Relaxed structures: LaScAl2O6

In LaScAl2O6, one Al atom in 8 was replaced by Ge or Sn. All runs used one cell of 40 atoms, in which the atoms and the lattice relaxed.

Ge substituting for Al in LaScAl2O6 (Imm2), 1 in 8, spin-polarized, relaxed in r2SCAN (VASP):
40
Lattice="-5.3151 -0.0006 5.2532 -5.3151 0.0006 -5.2532 0 -7.4017 5.2542" pbc="T T T"
Al -5.317 -1.838 -2.623
Sc -7.973 -0.046 -2.521
Sc -2.658 -0.02 -2.435
O -5.318 -3.711 -2.046
O -6.728 -1.514 -1.396
O -3.897 -1.505 -1.405
Al -7.973 -1.856 -0.004
Al -2.658 -1.864 0.006
La -5.288 -0.019 -0.008
La -0.027 -0.019 -0.008
Sc -5.372 -3.665 0.129
O -2.658 -0.001 0.57
O -6.552 -5.195 1.224
O -4.072 -5.177 1.197
O -9.379 -2.174 1.223
O -6.567 -2.174 1.223
O -4.071 -2.202 1.216
O -1.244 -2.202 1.216
O -5.338 -7.395 2.298
Al -5.315 -5.561 2.633
La -7.973 -3.687 2.569
La -2.658 -3.674 2.633
Al -5.313 -1.838 2.63
O -5.312 -3.712 3.207
O -3.897 -5.91 3.839
O -1.418 -5.91 3.839
O -6.733 -1.505 3.848
O -9.204 -5.935 3.859
O -6.742 -5.935 3.859
O -3.902 -1.515 3.857
O -7.973 -3.715 4.886
O -2.658 -3.701 4.936
Ge -7.973 -5.543 5.254
Al -2.658 -5.546 5.257
Sc -5.258 -3.666 5.382
O -7.973 -7.37 5.867
O -6.558 -5.178 6.45
O -4.079 -5.195 6.477
O -5.292 -7.396 7.551
Al -5.315 -5.562 7.886

Ge substituting for Al in LaScAl2O6 (Imm2), 1 in 8, spin-polarized, relaxed in PBEsol (VASP) (doubtful):
40
Lattice="-5.3106 -0.0009 5.2402 -5.3106 0.0009 -5.2402 0 -7.3797 5.2414" pbc="T T T"
Al -5.314 -1.834 -2.615
Sc -7.966 -0.043 -2.504
Sc -2.655 -0.019 -2.427
O -5.315 -3.7 -2.018
O -6.73 -1.494 -1.399
O -3.892 -1.491 -1.403
Al -2.655 -1.858 0.008
Al -7.966 -1.846 -0.005
La -5.281 -0.02 -0.015
La -0.03 -0.02 -0.015
Sc -5.363 -3.655 0.137
O -2.655 -0.001 0.592
O -6.542 -5.161 1.22
O -4.077 -5.148 1.189
O -9.378 -2.178 1.214
O -6.554 -2.178 1.214
O -4.073 -2.212 1.21
O -1.238 -2.212 1.21
O -5.339 -7.373 2.281
Al -5.311 -5.543 2.629
La -7.966 -3.668 2.554
La -2.655 -3.668 2.624
Al -5.307 -1.834 2.625
O -5.306 -3.701 3.223
O -9.19 -5.938 3.843
O -6.741 -5.938 3.843
O -3.892 -5.903 3.829
O -1.419 -5.903 3.829
O -6.73 -1.492 3.838
O -3.892 -1.495 3.841
O -7.966 -3.705 4.86
O -2.655 -3.689 4.914
Ge -7.966 -5.528 5.242
Al -2.655 -5.529 5.246
Sc -5.258 -3.656 5.377
O -7.966 -7.35 5.874
O -6.544 -5.149 6.429
O -4.079 -5.162 6.46
O -5.282 -7.374 7.521
Al -5.31 -5.544 7.869

Sn substituting for Al in LaScAl2O6 (Imm2), 1 in 8, spin-polarized, relaxed in r2SCAN (VASP):
40
Lattice="-5.3673 0.0077 5.2894 -5.3673 -0.0077 -5.2894 0 -7.4576 5.2783" pbc="T T T"
O -5.321 -0.01 -3.018
Al -5.351 -1.857 -2.637
Sc -2.684 -0.021 -2.394
O -5.353 -3.737 -2.02
O -6.769 -1.546 -1.38
O -3.927 -1.49 -1.428
Al -8.051 -1.88 0.011
Al -2.684 -1.865 -0.014
La -5.309 -0.041 -0.023
La -0.058 -0.041 -0.023
Sc -5.468 -3.68 0.147
O -2.684 -0.002 0.516
O -8.051 -0.076 0.713
O -6.627 -5.24 1.2
O -9.473 -2.257 1.239
O -6.629 -2.257 1.239
O -4.125 -2.188 1.216
O -1.242 -2.188 1.216
O -4.186 -5.119 1.264
O -5.413 -0.003 2.271
Al -5.359 -5.611 2.639
La -8.051 -3.746 2.565
La -2.684 -3.62 2.667
Al -5.384 -1.849 2.652
Sc -2.684 -0.093 2.674
O -5.382 -3.729 3.269
O -9.358 -6.032 3.809
O -6.744 -6.032 3.809
O -3.927 -5.962 3.85
O -1.44 -5.962 3.85
O -6.807 -1.482 3.861
O -3.965 -1.538 3.909
O -8.051 -3.64 4.879
O -2.684 -3.724 4.958
Sn -8.051 -5.603 5.294
Al -2.684 -5.582 5.266
Sc -5.266 -3.673 5.436
O -4.108 -5.232 6.49
O -6.549 -5.112 6.553
Al -5.375 -5.603 7.928
